Relaxed structures: AuCu3

Biaxial strain was applied to AuCu3 in the (001) plane. Positive strain is tensile. The atoms and the rest of the lattice relaxed, so that the only stress is the imposed one.

AuCu3 (Pm-3m), relaxed in BLYP (SIESTA):
{"group": "Pm-3m", "cell": {"a": 3.855}, "sites": [["Au", "1a", 0, 0, 0], ["Cu", "3c", 0, 0.5, 0.5]]}

AuCu3 (Pm-3m), -1.6% biaxial strain in the (001) plane, relaxed in r2SCAN (VASP):
{"group": "P4/mmm", "cell": {"a": 3.678, "c": 3.82}, "sites": [["Au", "1a", 0, 0, 0], ["Cu", "1c", 0.5, 0.5, 0], ["Cu", "2e", 0, 0.5, 0.5]]}

AuCu3 (Pm-3m), -1.6% biaxial strain in the (001) plane, relaxed in PBEsol (GPAW):
{"group": "P4/mmm", "cell": {"a": 3.671, "c": 3.812}, "sites": [["Au", "1a", 0, 0, 0], ["Cu", "1c", 0.5, 0.5, 0], ["Cu", "2e", 0, 0.5, 0.5]]}

AuCu3 (Pm-3m), -1.6% biaxial strain in the (001) plane, relaxed in PBE (VASP):
{"group": "P4/mmm", "cell": {"a": 3.723, "c": 3.866}, "sites": [["Au", "1a", 0, 0, 0], ["Cu", "1c", 0.5, 0.5, 0], ["Cu", "2e", 0, 0.5, 0.5]]}

AuCu3 (Pm-3m), -1.6% biaxial strain in the (001) plane, relaxed in BLYP (SIESTA):
{"group": "P4/mmm", "cell": {"a": 3.794, "c": 3.948}, "sites": [["Au", "1a", 0, 0, 0], ["Cu", "1c", 0.5, 0.5, 0], ["Cu", "2e", 0, 0.5, 0.5]]}

AuCu3 (Pm-3m), -0.8% biaxial strain in the (001) plane, relaxed in r2SCAN (VASP):
{"group": "P4/mmm", "cell": {"a": 3.708, "c": 3.78}, "sites": [["Au", "1a", 0, 0, 0], ["Cu", "1c", 0.5, 0.5, 0], ["Cu", "2e", 0, 0.5, 0.5]]}

AuCu3 (Pm-3m), -0.8% biaxial strain in the (001) plane, relaxed in PBEsol (GPAW):
{"group": "P4/mmm", "cell": {"a": 3.701, "c": 3.773}, "sites": [["Au", "1a", 0, 0, 0], ["Cu", "1c", 0.5, 0.5, 0], ["Cu", "2e", 0, 0.5, 0.5]]}

AuCu3 (Pm-3m), -0.8% biaxial strain in the (001) plane, relaxed in PBE (VASP):
{"group": "P4/mmm", "cell": {"a": 3.753, "c": 3.827}, "sites": [["Au", "1a", 0, 0, 0], ["Cu", "1c", 0.5, 0.5, 0], ["Cu", "2e", 0, 0.5, 0.5]]}

AuCu3 (Pm-3m), -0.8% biaxial strain in the (001) plane, relaxed in BLYP (SIESTA):
{"group": "P4/mmm", "cell": {"a": 3.825, "c": 3.898}, "sites": [["Au", "1a", 0, 0, 0], ["Cu", "1c", 0.5, 0.5, 0], ["Cu", "2e", 0, 0.5, 0.5]]}

AuCu3 (Pm-3m), +0.8% biaxial strain in the (001) plane, relaxed in r2SCAN (VASP):
{"group": "P4/mmm", "cell": {"a": 3.768, "c": 3.695}, "sites": [["Au", "1a", 0, 0, 0], ["Cu", "1c", 0.5, 0.5, 0], ["Cu", "2e", 0, 0.5, 0.5]]}

AuCu3 (Pm-3m), +0.8% biaxial strain in the (001) plane, relaxed in PBEsol (GPAW):
{"group": "P4/mmm", "cell": {"a": 3.761, "c": 3.688}, "sites": [["Au", "1a", 0, 0, 0], ["Cu", "1c", 0.5, 0.5, 0], ["Cu", "2e", 0, 0.5, 0.5]]}

AuCu3 (Pm-3m), +0.8% biaxial strain in the (001) plane, relaxed in PBE (VASP):
{"group": "P4/mmm", "cell": {"a": 3.813, "c": 3.74}, "sites": [["Au", "1a", 0, 0, 0], ["Cu", "1c", 0.5, 0.5, 0], ["Cu", "2e", 0, 0.5, 0.5]]}

AuCu3 (Pm-3m), +0.8% biaxial strain in the (001) plane, relaxed in BLYP (SIESTA):
{"group": "P4/mmm", "cell": {"a": 3.887, "c": 3.801}, "sites": [["Au", "1a", 0, 0, 0], ["Cu", "1c", 0.5, 0.5, 0], ["Cu", "2e", 0, 0.5, 0.5]]}

AuCu3 (Pm-3m), +1.6% biaxial strain in the (001) plane, relaxed in r2SCAN (VASP):
{"group": "P4/mmm", "cell": {"a": 3.797, "c": 3.652}, "sites": [["Au", "1a", 0, 0, 0], ["Cu", "1c", 0.5, 0.5, 0], ["Cu", "2e", 0, 0.5, 0.5]]}

AuCu3 (Pm-3m), +1.6% biaxial strain in the (001) plane, relaxed in PBEsol (GPAW):
{"group": "P4/mmm", "cell": {"a": 3.791, "c": 3.644}, "sites": [["Au", "1a", 0, 0, 0], ["Cu", "1c", 0.5, 0.5, 0], ["Cu", "2e", 0, 0.5, 0.5]]}

AuCu3 (Pm-3m), +1.6% biaxial strain in the (001) plane, relaxed in PBE (VASP):
{"group": "P4/mmm", "cell": {"a": 3.844, "c": 3.698}, "sites": [["Au", "1a", 0, 0, 0], ["Cu", "1c", 0.5, 0.5, 0], ["Cu", "2e", 0, 0.5, 0.5]]}

AuCu3 (Pm-3m), +1.6% biaxial strain in the (001) plane, relaxed in BLYP (SIESTA):
{"group": "P4/mmm", "cell": {"a": 3.917, "c": 3.755}, "sites": [["Au", "1a", 0, 0, 0], ["Cu", "1c", 0.5, 0.5, 0], ["Cu", "2e", 0, 0.5, 0.5]]}

AuCu3 (Pm-3m), +1.6% biaxial strain in the (001) plane, other dimensions held, relaxed in r2SCAN (VASP):
{"group": "P4/mmm", "cell": {"a": 3.797, "c": 3.738}, "sites": [["Au", "1a", 0, 0, 0], ["Cu", "1c", 0.5, 0.5, 0], ["Cu", "2e", 0, 0.5, 0.5]]}

AuCu3 (Pm-3m), +1.6% biaxial strain in the (001) plane, other dimensions held, relaxed in PBEsol (GPAW):
{"group": "P4/mmm", "cell": {"a": 3.791, "c": 3.731}, "sites": [["Au", "1a", 0, 0, 0], ["Cu", "1c", 0.5, 0.5, 0], ["Cu", "2e", 0, 0.5, 0.5]]}

AuCu3 (Pm-3m), +1.6% biaxial strain in the (001) plane, other dimensions held, relaxed in PBE (VASP):
{"group": "P4/mmm", "cell": {"a": 3.844, "c": 3.783}, "sites": [["Au", "1a", 0, 0, 0], ["Cu", "1c", 0.5, 0.5, 0], ["Cu", "2e", 0, 0.5, 0.5]]}

AuCu3 (Pm-3m), +1.6% biaxial strain in the (001) plane, other dimensions held, relaxed in BLYP (SIESTA):
{"group": "P4/mmm", "cell": {"a": 3.917, "c": 3.856}, "sites": [["Au", "1a", 0, 0, 0], ["Cu", "1c", 0.5, 0.5, 0], ["Cu", "2e", 0, 0.5, 0.5]]}
